Relaxed structures from a DFT study of interstitial C in MoS2 (P63/mmc)

They can include metastable forms and reference structures, such as a clean host or a free molecule. Learned potentials proposed many of the starting structures, and made any amorphous part.

A periodic cell (CMo18S36, charge +2), relaxed in r2SCAN+rVV10:
55
Lattice="9.5196 0 0 4.7598 8.2442 0 0 0 12.4361" pbc="T T T"
S 3.164 3.669 1.55
S 1.583 0.913 1.55
S 4.752 0.918 1.556
S 7.923 0.919 1.55
S 6.335 3.668 1.551
S 9.51 3.675 1.554
S 4.747 6.416 1.552
S 7.923 6.416 1.552
S 11.097 6.419 1.556
Mo 3.165 1.836 3.104
Mo 6.334 1.833 3.106
Mo 9.507 1.83 3.094
Mo 4.744 4.58 3.106
Mo 7.911 4.586 3.104
Mo 11.099 4.584 3.106
Mo 6.332 7.317 3.107
Mo 9.507 7.326 3.112
Mo 12.681 7.33 3.109
S 1.583 0.907 4.629
S 9.504 3.678 4.638
S 4.754 0.922 4.659
S 7.929 0.924 4.656
S 3.167 3.672 4.659
S 6.333 3.672 4.659
S 4.749 6.41 4.66
S 7.922 6.412 4.663
S 11.101 6.417 4.662
S 10.099 2.106 7.011
S 3.292 1.845 7.785
S 6.349 1.802 7.839
S 4.768 4.575 7.79
S 7.91 4.554 7.763
S 11.17 4.658 7.786
S 6.325 7.297 7.761
S 9.536 7.331 7.795
S 12.675 7.337 7.833
C 9.194 1.652 8.249
Mo 1.562 0.95 9.241
Mo 9.538 3.619 9.261
Mo 3.191 3.671 9.349
Mo 4.756 6.401 9.349
Mo 7.933 6.402 9.313
Mo 4.758 0.906 9.383
Mo 6.341 3.657 9.356
Mo 11.103 6.408 9.379
Mo 7.879 0.878 9.462
S 6.354 7.355 10.841
S 3.113 1.82 10.877
S 9.56 1.842 10.927
S 11.075 4.529 10.883
S 4.764 4.577 10.909
S 7.97 4.559 10.851
S 9.48 7.294 10.916
S 6.294 1.853 10.965
S 12.691 7.258 10.96

A periodic cell (CMo18S36), relaxed in r2SCAN+rVV10:
55
Lattice="9.5196 0 0 4.7598 8.2442 0 0 0 12.4361" pbc="T T T"
S 1.587 0.913 1.506
S 4.758 0.909 1.513
S 7.933 0.911 1.505
S 3.188 3.649 1.497
S 6.337 3.648 1.497
S 9.519 3.667 1.484
S 4.761 6.402 1.508
S 7.928 6.422 1.494
S 11.111 6.422 1.492
Mo 7.916 4.585 3.028
Mo 11.116 4.584 3.026
Mo 3.165 1.822 3.063
Mo 6.343 1.82 3.062
Mo 9.514 1.832 3.05
Mo 4.758 4.565 3.058
Mo 6.34 7.321 3.057
Mo 9.515 7.316 3.056
Mo 12.691 7.318 3.056
S 9.521 3.718 4.537
S 1.578 0.912 4.612
S 4.76 0.904 4.614
S 7.938 0.908 4.608
S 3.168 3.662 4.607
S 6.355 3.659 4.607
S 4.761 6.401 4.613
S 7.928 6.405 4.604
S 11.111 6.402 4.604
S 9.527 2.429 6.915
S 4.76 4.576 7.83
S 7.875 4.609 7.809
S 11.164 4.624 7.82
S 9.519 7.33 7.838
S 3.123 1.801 7.858
S 6.386 1.795 7.861
S 6.326 7.352 7.859
S 12.713 7.355 7.867
C 9.518 1.59 8.344
Mo 9.527 3.598 9.279
Mo 4.756 0.914 9.401
Mo 6.345 3.65 9.375
Mo 3.183 3.655 9.376
Mo 4.766 6.399 9.409
Mo 7.925 6.41 9.389
Mo 11.118 6.416 9.396
Mo 1.587 0.881 9.481
Mo 7.939 0.886 9.485
S 7.965 4.538 10.882
S 11.073 4.54 10.886
S 4.763 4.554 10.938
S 9.515 7.311 10.941
S 3.191 1.848 10.969
S 6.317 1.843 10.969
S 9.524 1.853 11.013
S 6.356 7.267 10.986
S 12.69 7.275 10.987

A periodic cell (CMo18S36, atomic moments summing to 1.6 μB), relaxed in r2SCAN+rVV10:
55
Lattice="9.5196 0 0 4.7598 8.2442 0 0 0 12.4361" pbc="T T T"
S 1.591 0.907 1.487
S 4.759 0.903 1.487
S 7.929 0.906 1.487
S 3.18 3.661 1.487
S 6.341 3.66 1.487
S 9.52 3.662 1.487
S 4.76 6.399 1.487
S 7.935 6.407 1.487
S 11.101 6.407 1.487
Mo 3.179 1.828 3.035
Mo 6.334 1.827 3.035
Mo 9.516 1.821 3.035
Mo 4.757 4.57 3.05
Mo 7.922 4.576 3.035
Mo 11.112 4.575 3.035
Mo 6.344 7.308 3.036
Mo 9.516 7.317 3.05
Mo 12.69 7.307 3.036
S 1.611 0.894 4.561
S 4.76 0.912 4.6
S 7.909 0.894 4.562
S 3.174 3.658 4.603
S 6.347 3.657 4.604
S 9.519 3.688 4.561
S 4.76 6.404 4.604
S 7.93 6.403 4.602
S 11.109 6.402 4.601
S 9.524 1.836 6.708
S 4.758 4.586 7.845
S 9.519 7.334 7.841
S 3.142 1.831 7.863
S 6.375 1.832 7.864
S 7.953 4.564 7.861
S 11.085 4.563 7.862
S 6.337 7.363 7.862
S 12.703 7.362 7.864
C 9.516 1.829 8.342
Mo 4.762 0.921 9.403
Mo 3.175 3.672 9.402
Mo 6.35 3.673 9.402
Mo 4.764 6.422 9.403
Mo 7.937 6.421 9.403
Mo 11.106 6.422 9.403
Mo 1.579 0.931 9.465
Mo 7.947 0.931 9.463
Mo 9.524 3.659 9.463
S 3.189 1.845 10.972
S 6.33 1.844 10.97
S 4.761 4.586 10.952
S 7.92 4.595 10.97
S 11.12 4.595 10.971
S 6.35 7.316 10.971
S 9.52 7.334 10.95
S 12.69 7.316 10.97
S 9.519 1.837 11.051

A periodic cell (CMo18S36, charge -2), relaxed in r2SCAN+rVV10:
55
Lattice="9.5196 0 0 4.7598 8.2442 0 0 0 12.4361" pbc="T T T"
S 1.593 0.907 1.473
S 4.759 0.904 1.476
S 7.929 0.906 1.474
S 3.174 3.661 1.482
S 6.344 3.66 1.483
S 9.52 3.663 1.473
S 4.759 6.403 1.484
S 7.935 6.405 1.477
S 11.1 6.407 1.477
Mo 3.176 1.822 3.024
Mo 6.34 1.818 3.026
Mo 9.518 1.822 3.029
Mo 4.756 4.568 3.036
Mo 7.935 4.578 3.025
Mo 11.1 4.576 3.026
Mo 6.351 7.315 3.025
Mo 9.514 7.317 3.039
Mo 12.683 7.315 3.027
S 1.612 0.896 4.558
S 4.759 0.906 4.598
S 7.915 0.897 4.56
S 3.168 3.655 4.595
S 6.352 3.651 4.593
S 9.52 3.683 4.564
S 4.758 6.41 4.593
S 7.93 6.402 4.596
S 11.102 6.406 4.599
S 9.532 1.841 6.674
S 4.761 4.588 7.841
S 3.119 1.824 7.871
S 6.397 1.823 7.869
S 7.972 4.548 7.872
S 11.066 4.547 7.873
S 9.515 7.331 7.853
S 6.332 7.387 7.871
S 12.707 7.384 7.868
C 9.517 1.839 8.354
Mo 4.762 0.927 9.409
Mo 3.178 3.672 9.399
Mo 6.351 3.67 9.401
Mo 4.762 6.424 9.402
Mo 7.927 6.416 9.413
Mo 11.114 6.419 9.409
Mo 1.565 0.938 9.496
Mo 7.96 0.937 9.49
Mo 9.52 3.646 9.495
S 4.76 4.585 10.947
S 9.519 7.331 10.948
S 3.201 1.856 10.978
S 6.321 1.851 10.977
S 7.905 4.595 10.978
S 11.137 4.597 10.976
S 6.343 7.307 10.979
S 12.693 7.306 10.977
S 9.517 1.837 11.086

A periodic cell (CMo18S36, charge -1, atomic moments summing to 0.8 μB), relaxed in r2SCAN+rVV10:
55
Lattice="9.5196 0 0 4.7598 8.2442 0 0 0 12.4361" pbc="T T T"
S 1.593 0.909 1.477
S 4.757 0.907 1.485
S 7.927 0.907 1.476
S 3.181 3.657 1.482
S 6.342 3.656 1.481
S 9.52 3.666 1.473
S 4.76 6.398 1.482
S 7.936 6.411 1.476
S 11.1 6.412 1.474
Mo 3.172 1.825 3.035
Mo 6.339 1.822 3.033
Mo 9.516 1.822 3.024
Mo 4.759 4.567 3.042
Mo 7.923 4.581 3.022
Mo 11.113 4.58 3.02
Mo 6.348 7.313 3.026
Mo 9.515 7.318 3.042
Mo 12.686 7.311 3.024
S 9.521 3.696 4.54
S 1.596 0.891 4.562
S 4.759 0.91 4.599
S 7.92 0.891 4.559
S 3.169 3.66 4.598
S 6.354 3.655 4.597
S 4.759 6.406 4.593
S 7.929 6.404 4.594
S 11.108 6.405 4.594
S 9.523 2.027 6.711
S 4.76 4.577 7.846
S 3.124 1.82 7.871
S 6.392 1.817 7.873
S 7.951 4.558 7.866
S 11.089 4.564 7.868
S 9.517 7.327 7.852
S 6.333 7.372 7.873
S 12.708 7.373 7.871
C 9.517 1.777 8.354
Mo 4.76 0.92 9.41
Mo 3.176 3.665 9.403
Mo 6.35 3.662 9.404
Mo 4.763 6.414 9.406
Mo 7.93 6.414 9.412
Mo 11.112 6.417 9.411
Mo 1.575 0.929 9.49
Mo 7.951 0.928 9.49
Mo 9.524 3.638 9.463
S 3.196 1.848 10.982
S 6.321 1.844 10.981
S 4.761 4.577 10.951
S 7.921 4.582 10.969
S 11.119 4.586 10.97
S 6.346 7.299 10.98
S 9.519 7.327 10.951
S 12.694 7.299 10.98
S 9.52 1.835 11.072

A periodic cell (CMo18S36, charge +1, atomic moments summing to 0.8 μB), relaxed in r2SCAN+rVV10:
55
Lattice="9.5196 0 0 4.7598 8.2442 0 0 0 12.4361" pbc="T T T"
S 1.586 0.912 1.506
S 4.76 0.907 1.511
S 7.931 0.908 1.506
S 3.187 3.648 1.495
S 6.335 3.648 1.494
S 9.519 3.668 1.481
S 4.762 6.401 1.507
S 7.927 6.422 1.491
S 11.113 6.422 1.493
Mo 9.513 1.833 3.043
Mo 7.912 4.588 3.021
Mo 11.119 4.583 3.022
Mo 3.168 1.821 3.058
Mo 6.343 1.822 3.06
Mo 4.757 4.565 3.056
Mo 6.339 7.319 3.055
Mo 9.514 7.316 3.055
Mo 12.694 7.317 3.056
S 9.513 3.723 4.52
S 1.582 0.911 4.604
S 4.759 0.905 4.614
S 7.937 0.911 4.605
S 3.169 3.66 4.606
S 6.354 3.661 4.606
S 4.761 6.399 4.614
S 7.926 6.406 4.604
S 11.111 6.401 4.602
S 9.549 2.427 6.938
S 4.758 4.58 7.832
S 7.869 4.618 7.814
S 11.164 4.608 7.824
S 9.518 7.33 7.832
S 3.129 1.799 7.861
S 6.367 1.804 7.855
S 12.713 7.348 7.864
S 6.332 7.354 7.856
C 9.541 1.591 8.35
Mo 9.522 3.602 9.294
Mo 4.758 0.91 9.404
Mo 3.181 3.648 9.381
Mo 6.34 3.655 9.377
Mo 4.773 6.403 9.413
Mo 7.928 6.413 9.394
Mo 11.11 6.417 9.391
Mo 1.592 0.874 9.49
Mo 7.933 0.887 9.47
S 7.959 4.541 10.889
S 11.074 4.544 10.89
S 4.76 4.56 10.942
S 9.517 7.31 10.947
S 3.194 1.843 10.976
S 6.323 1.839 10.966
S 9.516 1.843 11.015
S 6.358 7.271 10.995
S 12.685 7.285 10.98

A periodic cell (CMo38S76, charge +1, atomic moments summing to 0.9 μB), relaxed in r2SCAN+rVV10:
115
Lattice="-11.1062 -8.2442 0 1.5866 -13.7404 0 -3.1732 -5.4962 12.4361" pbc="T T T"
S -9.524 -18.299 1.516
S -7.925 -15.531 1.544
S -1.616 -10.072 1.546
S -0.014 -7.285 1.54
S -7.93 -21.064 1.557
S -6.322 -18.317 1.552
S -4.752 -15.561 1.581
S -1.591 -15.568 1.584
S -9.52 -12.798 1.574
S -6.345 -12.803 1.586
S -3.184 -12.819 1.581
S -0.01 -12.821 1.558
S -11.11 -10.071 1.574
S -7.933 -10.071 1.58
S -4.771 -10.072 1.582
S -6.344 -7.325 1.579
S -3.185 -7.317 1.576
S -4.754 -4.573 1.585
S -1.595 -4.56 1.58
Mo -9.524 -20.128 3.09
Mo -6.35 -20.14 3.117
Mo -7.921 -17.374 3.066
Mo -4.759 -17.396 3.129
Mo -9.524 -14.639 3.107
Mo -6.345 -14.64 3.125
Mo -3.173 -14.646 3.139
Mo -0.001 -14.646 3.125
Mo -11.11 -11.896 3.133
Mo -7.935 -11.896 3.139
Mo -4.762 -11.898 3.142
Mo -1.59 -11.894 3.116
Mo -6.351 -9.151 3.138
Mo -3.18 -9.151 3.125
Mo -9.524 -9.15 3.123
Mo -0.021 -9.129 3.062
Mo -4.765 -6.403 3.137
Mo -1.594 -6.396 3.121
Mo -3.175 -3.654 3.142
S -9.527 -18.239 4.563
S -7.943 -21.049 4.658
S -6.367 -18.302 4.662
S -3.18 -18.311 4.694
S -11.109 -15.567 4.654
S -7.939 -15.568 4.655
S -4.765 -15.564 4.687
S -1.582 -15.557 4.693
S -9.525 -12.823 4.682
S -6.35 -12.818 4.693
S -3.165 -12.809 4.689
S 0.004 -12.801 4.659
S -11.108 -10.062 4.686
S -7.943 -10.062 4.691
S -4.76 -10.062 4.692
S -1.572 -10.056 4.659
S -6.359 -7.314 4.688
S -3.172 -7.321 4.683
S -1.587 -4.574 4.69
S -9.504 -19.581 6.96
S -11.164 -17.375 7.817
S -7.876 -17.383 7.816
S -4.749 -17.408 7.817
S -1.577 -17.392 7.83
S -9.521 -14.65 7.811
S -12.702 -14.645 7.815
S -6.335 -14.648 7.813
S -3.153 -14.649 7.834
S -11.102 -11.888 7.845
S -7.938 -11.894 7.83
S -4.749 -11.906 7.824
S -6.365 -9.158 7.842
S -3.187 -9.165 7.816
S -4.777 -6.415 7.823
S -11.082 -22.875 7.889
S -6.406 -20.184 7.872
S -1.529 -11.934 7.865
S -9.532 -9.134 7.892
C -9.5 -20.393 8.371
Mo -9.518 -18.38 9.306
Mo -9.513 -23.828 9.437
Mo -12.706 -18.321 9.376
Mo -6.333 -18.327 9.379
Mo -3.169 -18.319 9.376
Mo -11.115 -15.568 9.37
Mo -7.925 -15.566 9.365
Mo -4.752 -15.57 9.371
Mo -1.582 -15.574 9.405
Mo -12.692 -12.827 9.383
Mo -9.517 -12.832 9.382
Mo -6.345 -12.823 9.373
Mo -3.167 -12.818 9.392
Mo -7.934 -10.084 9.412
Mo -4.764 -10.075 9.381
Mo -6.351 -7.326 9.399
Mo -3.179 -7.327 9.37
Mo -11.103 -21.098 9.504
Mo -7.929 -21.102 9.521
S -11.088 -17.421 10.889
S -7.951 -17.418 10.888
S -4.751 -17.396 10.929
S -1.588 -17.416 10.939
S -12.696 -14.664 10.926
S -9.517 -14.674 10.928
S -6.346 -14.657 10.921
S -3.183 -14.653 10.939
S -7.926 -11.93 10.942
S -4.767 -11.906 10.932
S -6.337 -9.159 10.948
S -3.179 -9.152 10.931
S -4.75 -6.407 10.932
S -7.921 -22.956 11.019
S -11.115 -22.948 11.008
S -12.726 -20.124 10.975
S -9.521 -20.123 11.045
S -6.307 -20.123 10.987
S -11.103 -11.941 10.952

A periodic cell (CMo38S76), relaxed in r2SCAN+rVV10:
115
Lattice="-11.1062 -8.2442 0 1.5866 -13.7404 0 -3.1732 -5.4962 12.4361" pbc="T T T"
S -9.523 -18.304 1.526
S -7.925 -15.536 1.547
S -0.013 -7.291 1.546
S -7.93 -21.066 1.563
S -6.325 -18.318 1.555
S -4.752 -15.562 1.579
S -1.591 -15.567 1.582
S -9.519 -12.801 1.575
S -6.344 -12.804 1.584
S -3.181 -12.817 1.581
S -0.007 -12.82 1.562
S -11.108 -10.072 1.575
S -7.932 -10.071 1.58
S -4.769 -10.071 1.583
S -1.613 -10.073 1.551
S -6.344 -7.325 1.581
S -3.184 -7.317 1.577
S -4.754 -4.574 1.584
S -1.593 -4.563 1.579
Mo -9.522 -20.134 3.1
Mo -6.35 -20.143 3.122
Mo -7.921 -17.378 3.074
Mo -4.759 -17.397 3.13
Mo -9.522 -14.643 3.111
Mo -6.345 -14.642 3.126
Mo -3.172 -14.647 3.139
Mo -0.001 -14.649 3.126
Mo -11.109 -11.9 3.134
Mo -7.935 -11.898 3.139
Mo -4.761 -11.898 3.142
Mo -1.588 -11.897 3.121
Mo -9.523 -9.154 3.126
Mo -6.351 -9.153 3.14
Mo -3.179 -9.152 3.128
Mo -0.019 -9.133 3.073
Mo -4.763 -6.405 3.139
Mo -1.593 -6.398 3.124
Mo -3.175 -3.655 3.141
S -9.523 -18.246 4.578
S -7.942 -21.056 4.667
S -6.364 -18.304 4.668
S -3.178 -18.311 4.695
S -11.108 -15.568 4.66
S -7.936 -15.568 4.661
S -4.764 -15.565 4.688
S -1.582 -15.559 4.694
S -9.523 -12.824 4.686
S -6.348 -12.819 4.694
S -3.165 -12.811 4.691
S 0.005 -12.811 4.667
S -11.108 -10.065 4.688
S -7.941 -10.065 4.694
S -4.759 -10.064 4.695
S -1.573 -10.059 4.666
S -6.357 -7.316 4.691
S -3.172 -7.322 4.687
S -1.586 -4.574 4.692
S -9.518 -19.583 6.955
S -11.159 -17.374 7.82
S -7.878 -17.375 7.82
S -4.748 -17.407 7.819
S -1.578 -17.391 7.831
S -9.519 -14.652 7.815
S -3.151 -14.651 7.838
S -12.701 -14.646 7.816
S -6.332 -14.647 7.815
S -11.103 -11.891 7.843
S -7.937 -11.897 7.831
S -4.747 -11.908 7.826
S -6.364 -9.158 7.839
S -3.184 -9.166 7.819
S -4.777 -6.415 7.823
S -11.084 -22.873 7.889
S -6.406 -20.181 7.869
S -1.526 -11.936 7.87
S -9.538 -9.133 7.888
C -9.518 -20.396 8.374
Mo -9.519 -18.381 9.305
Mo -9.517 -23.83 9.435
Mo -12.703 -18.322 9.38
Mo -6.333 -18.323 9.379
Mo -3.168 -18.321 9.377
Mo -11.115 -15.565 9.373
Mo -7.921 -15.565 9.372
Mo -4.752 -15.57 9.376
Mo -1.581 -15.577 9.409
Mo -12.691 -12.826 9.385
Mo -9.516 -12.83 9.384
Mo -6.343 -12.822 9.376
Mo -3.166 -12.819 9.397
Mo -7.935 -10.082 9.408
Mo -4.764 -10.074 9.381
Mo -6.353 -7.325 9.396
Mo -3.178 -7.327 9.371
Mo -11.103 -21.098 9.515
Mo -7.933 -21.1 9.514
S -11.086 -17.42 10.892
S -7.951 -17.42 10.891
S -4.751 -17.399 10.933
S -1.589 -17.421 10.944
S -12.697 -14.664 10.93
S -9.517 -14.671 10.93
S -6.342 -14.657 10.927
S -3.181 -14.655 10.945
S -7.927 -11.926 10.943
S -4.766 -11.905 10.936
S -6.339 -9.16 10.947
S -3.179 -9.152 10.932
S -4.753 -6.41 10.934
S -11.114 -22.955 11.014
S -7.921 -22.956 11.013
S -12.725 -20.126 10.983
S -9.518 -20.122 11.048
S -6.312 -20.126 10.983
S -11.103 -11.942 10.956

A periodic cell (CMo38S76, charge -2), relaxed in r2SCAN+rVV10:
115
Lattice="-11.1062 -8.2442 0 1.5866 -13.7404 0 -3.1732 -5.4962 12.4361" pbc="T T T"
S -7.922 -21.076 1.524
S -9.519 -18.311 1.526
S -0.008 -12.832 1.525
S -11.105 -10.091 1.547
S -1.596 -10.072 1.548
S -6.333 -18.317 1.551
S -7.93 -15.557 1.565
S -4.759 -15.573 1.578
S -1.598 -15.587 1.561
S -9.516 -12.824 1.576
S -6.345 -12.824 1.583
S -3.189 -12.831 1.564
S -7.918 -10.09 1.56
S -4.759 -10.081 1.574
S -6.327 -7.335 1.559
S -3.171 -7.326 1.574
S -0.003 -7.312 1.56
S -4.754 -4.584 1.576
S -1.589 -4.583 1.574
Mo -9.518 -20.155 3.078
Mo -6.339 -20.16 3.09
Mo -7.934 -17.401 3.091
Mo -4.756 -17.407 3.126
Mo -9.52 -14.656 3.126
Mo -6.344 -14.658 3.134
Mo -3.173 -14.659 3.127
Mo -0.005 -14.661 3.089
Mo -11.106 -11.912 3.123
Mo -7.932 -11.91 3.133
Mo -4.759 -11.909 3.134
Mo -1.59 -11.915 3.091
Mo -9.511 -9.164 3.089
Mo -6.343 -9.163 3.124
Mo -3.173 -9.161 3.123
Mo 0.002 -9.155 3.09
Mo -4.756 -6.414 3.13
Mo -1.587 -6.412 3.13
Mo -3.172 -3.668 3.131
S -7.916 -21.08 4.617
S -9.519 -18.304 4.617
S -0.012 -12.835 4.618
S -6.36 -18.333 4.664
S -3.174 -18.323 4.689
S -11.104 -15.584 4.677
S -7.935 -15.584 4.679
S -4.757 -15.577 4.689
S -1.577 -15.567 4.678
S -9.522 -12.825 4.687
S -6.345 -12.825 4.693
S -3.161 -12.823 4.679
S -11.105 -10.06 4.662
S -7.939 -10.069 4.677
S -4.757 -10.074 4.686
S -1.571 -10.086 4.663
S -6.354 -7.327 4.676
S -3.17 -7.334 4.687
S -1.583 -4.579 4.688
S -9.514 -20.141 6.744
S -4.777 -17.399 7.849
S -1.574 -17.374 7.837
S -12.68 -14.662 7.837
S -6.352 -14.66 7.84
S -11.1 -11.876 7.85
S -7.941 -11.882 7.84
S -4.741 -11.894 7.84
S -4.779 -6.401 7.837
S -11.071 -22.811 7.908
S -7.962 -22.811 7.909
S -6.428 -20.151 7.909
S -11.054 -17.461 7.908
S -7.982 -17.458 7.909
S -9.518 -14.671 7.853
S -3.148 -14.63 7.852
S -1.503 -11.908 7.909
S -3.156 -9.162 7.85
S -6.368 -9.134 7.853
C -9.519 -20.141 8.412
Mo -9.516 -23.803 9.438
Mo -12.69 -18.31 9.438
Mo -6.346 -18.308 9.437
Mo -3.167 -18.304 9.388
Mo -11.106 -15.576 9.417
Mo -7.928 -15.573 9.418
Mo -4.751 -15.556 9.394
Mo -1.57 -15.553 9.417
Mo -12.688 -12.818 9.388
Mo -9.517 -12.82 9.395
Mo -6.345 -12.812 9.386
Mo -3.161 -12.802 9.418
Mo -7.944 -10.06 9.418
Mo -4.765 -10.06 9.395
Mo -6.357 -7.306 9.418
Mo -3.177 -7.316 9.388
Mo -11.079 -21.041 9.552
Mo -7.956 -21.042 9.553
Mo -9.518 -18.338 9.552
S -1.579 -17.402 10.945
S -12.702 -14.644 10.946
S -6.334 -14.636 10.947
S -7.929 -11.909 10.948
S -4.77 -11.891 10.948
S -4.752 -6.391 10.947
S -11.106 -22.931 11.02
S -7.926 -22.932 11.022
S -12.731 -20.122 11.021
S -6.306 -20.12 11.021
S -11.14 -17.369 11.021
S -7.896 -17.367 11.021
S -4.736 -17.379 10.956
S -9.517 -14.646 10.957
S -3.17 -14.643 10.956
S -11.104 -11.922 10.956
S -6.346 -9.148 10.958
S -3.193 -9.136 10.957
S -9.518 -20.14 11.154

A periodic cell (CMo38S76, charge -1, atomic moments summing to 0.8 μB), relaxed in r2SCAN+rVV10:
115
Lattice="-11.1062 -8.2442 0 1.5866 -13.7404 0 -3.1732 -5.4962 12.4361" pbc="T T T"
S -7.925 -21.078 1.532
S -9.522 -18.313 1.529
S -0.011 -12.834 1.532
S -11.108 -10.096 1.547
S -1.605 -10.076 1.549
S -6.331 -18.321 1.552
S -7.93 -15.556 1.562
S -4.759 -15.576 1.58
S -1.602 -15.589 1.562
S -9.518 -12.825 1.574
S -6.345 -12.823 1.583
S -3.188 -12.831 1.569
S -7.92 -10.092 1.562
S -4.762 -10.082 1.577
S -6.335 -7.336 1.566
S -3.178 -7.329 1.576
S -0.008 -7.311 1.557
S -4.759 -4.586 1.579
S -1.594 -4.584 1.574
Mo -9.522 -20.158 3.079
Mo -6.344 -20.157 3.1
Mo -7.926 -17.4 3.088
Mo -4.76 -17.409 3.13
Mo -9.522 -14.658 3.123
Mo -6.346 -14.657 3.132
Mo -3.174 -14.661 3.129
Mo -0.006 -14.669 3.091
Mo -11.109 -11.915 3.123
Mo -7.934 -11.912 3.133
Mo -4.761 -11.91 3.136
Mo -1.592 -11.912 3.099
Mo -9.516 -9.172 3.091
Mo -6.348 -9.164 3.128
Mo -3.176 -9.163 3.127
Mo -0.012 -9.154 3.086
Mo -4.761 -6.416 3.133
Mo -1.591 -6.413 3.129
Mo -3.176 -3.669 3.132
S -7.926 -21.09 4.621
S -9.523 -18.292 4.599
S -0.01 -12.845 4.622
S -6.362 -18.329 4.668
S -3.177 -18.324 4.691
S -11.108 -15.584 4.672
S -7.936 -15.585 4.674
S -4.76 -15.577 4.689
S -1.578 -15.57 4.678
S -9.524 -12.829 4.685
S -6.348 -12.827 4.693
S -3.163 -12.823 4.681
S -11.108 -10.07 4.662
S -7.944 -10.073 4.678
S -4.76 -10.075 4.689
S -1.575 -10.083 4.666
S -6.358 -7.328 4.68
S -3.173 -7.334 4.688
S -1.586 -4.582 4.687
S -9.515 -19.96 6.775
S -1.579 -17.383 7.841
S -12.685 -14.663 7.841
S -6.352 -14.662 7.842
S -7.94 -11.89 7.843
S -4.743 -11.902 7.843
S -4.778 -6.409 7.842
S -11.078 -22.829 7.906
S -6.419 -20.157 7.904
S -11.079 -17.44 7.898
S -7.961 -17.439 7.898
S -4.775 -17.406 7.85
S -9.519 -14.669 7.854
S -3.155 -14.64 7.853
S -11.102 -11.885 7.851
S -1.513 -11.913 7.904
S -3.16 -9.167 7.851
S -9.545 -9.089 7.907
S -6.364 -9.145 7.854
C -9.52 -20.195 8.408
Mo -9.518 -23.812 9.437
Mo -12.693 -18.317 9.434
Mo -6.346 -18.316 9.434
Mo -3.17 -18.312 9.392
Mo -11.108 -15.575 9.418
Mo -7.93 -15.573 9.418
Mo -4.755 -15.564 9.396
Mo -1.577 -15.561 9.416
Mo -12.69 -12.822 9.393
Mo -9.519 -12.823 9.398
Mo -6.346 -12.818 9.389
Mo -3.163 -12.813 9.417
Mo -7.94 -10.066 9.417
Mo -4.764 -10.068 9.398
Mo -6.357 -7.317 9.417
Mo -3.177 -7.322 9.392
Mo -11.089 -21.048 9.542
Mo -7.949 -21.049 9.542
Mo -9.519 -18.345 9.512
S -1.584 -17.407 10.949
S -4.754 -6.4 10.95
S -11.109 -22.936 11.015
S -7.926 -22.936 11.016
S -12.73 -20.129 11.018
S -6.31 -20.128 11.019
S -11.127 -17.381 11.006
S -7.911 -17.38 11.006
S -4.742 -17.388 10.958
S -3.175 -14.651 10.958
S -12.702 -14.649 10.95
S -9.519 -14.649 10.96
S -6.338 -14.643 10.951
S -11.105 -11.925 10.96
S -7.93 -11.913 10.951
S -4.769 -11.9 10.95
S -6.345 -9.156 10.96
S -3.191 -9.144 10.959
S -9.518 -20.14 11.133

A periodic cell (CMo18S36, charge +1, net moment 1 μB), relaxed in HSE06:
55
Lattice="9.5196 0 0 4.7598 8.2442 0 0 0 12.4361" pbc="T T T"
S 1.584 0.911 1.527
S 4.758 0.906 1.533
S 7.931 0.907 1.527
S 3.185 3.648 1.516
S 6.332 3.646 1.515
S 9.518 3.666 1.502
S 4.76 6.401 1.529
S 7.924 6.422 1.514
S 11.113 6.42 1.516
Mo 9.512 1.832 3.049
Mo 7.913 4.585 3.026
Mo 11.116 4.581 3.028
Mo 3.166 1.82 3.062
Mo 6.343 1.82 3.063
Mo 4.756 4.564 3.059
Mo 6.337 7.32 3.06
Mo 9.514 7.314 3.058
Mo 12.694 7.318 3.062
S 9.512 3.719 4.513
S 1.58 0.914 4.593
S 4.758 0.903 4.595
S 7.937 0.914 4.594
S 3.168 3.659 4.587
S 6.352 3.66 4.587
S 4.761 6.398 4.596
S 7.925 6.403 4.586
S 11.111 6.399 4.586
S 9.551 2.439 6.962
S 7.862 4.618 7.829
S 11.17 4.605 7.837
S 9.518 7.331 7.847
S 3.134 1.8 7.878
S 6.363 1.806 7.871
S 4.757 4.583 7.852
S 12.712 7.347 7.883
S 6.335 7.351 7.876
C 9.546 1.597 8.344
Mo 9.523 3.607 9.285
Mo 4.759 0.909 9.4
Mo 3.184 3.65 9.38
Mo 6.339 3.655 9.376
Mo 4.773 6.405 9.412
Mo 7.935 6.411 9.389
Mo 11.109 6.414 9.384
Mo 1.591 0.872 9.481
Mo 7.937 0.887 9.458
S 6.327 1.837 10.943
S 7.96 4.541 10.868
S 11.073 4.544 10.868
S 4.762 4.561 10.923
S 9.52 7.31 10.927
S 3.194 1.841 10.954
S 9.517 1.845 10.985
S 6.362 7.272 10.973
S 12.683 7.289 10.956

A periodic cell (CMo18S36), relaxed in HSE06:
55
Lattice="9.5196 0 0 4.7598 8.2442 0 0 0 12.4361" pbc="T T T"
S 1.585 0.912 1.524
S 4.757 0.908 1.531
S 7.932 0.909 1.524
S 3.186 3.647 1.516
S 6.335 3.647 1.516
S 9.518 3.666 1.503
S 4.759 6.401 1.527
S 7.926 6.421 1.512
S 11.11 6.42 1.511
Mo 7.916 4.585 3.028
Mo 11.116 4.583 3.026
Mo 3.165 1.822 3.063
Mo 6.343 1.819 3.062
Mo 9.514 1.832 3.05
Mo 4.758 4.564 3.058
Mo 6.34 7.321 3.057
Mo 9.515 7.316 3.056
Mo 12.691 7.318 3.056
S 9.52 3.717 4.518
S 1.576 0.911 4.593
S 4.758 0.903 4.595
S 7.936 0.907 4.59
S 3.166 3.661 4.588
S 6.354 3.658 4.589
S 4.759 6.4 4.594
S 7.926 6.404 4.586
S 11.109 6.401 4.585
S 9.528 2.43 6.934
S 4.761 4.577 7.849
S 7.877 4.611 7.828
S 11.166 4.625 7.838
S 3.125 1.802 7.877
S 6.387 1.796 7.88
S 9.521 7.331 7.857
S 6.328 7.353 7.878
S 12.715 7.356 7.885
C 9.518 1.59 8.344
Mo 9.528 3.599 9.279
Mo 4.756 0.914 9.401
Mo 6.345 3.65 9.375
Mo 3.184 3.656 9.376
Mo 4.766 6.399 9.409
Mo 7.925 6.41 9.389
Mo 11.119 6.417 9.396
Mo 1.587 0.881 9.481
Mo 7.939 0.886 9.485
S 6.319 1.844 10.95
S 7.967 4.54 10.863
S 11.074 4.541 10.868
S 4.764 4.556 10.92
S 9.516 7.313 10.922
S 3.193 1.849 10.951
S 9.525 1.854 10.994
S 6.357 7.269 10.967
S 12.692 7.277 10.969
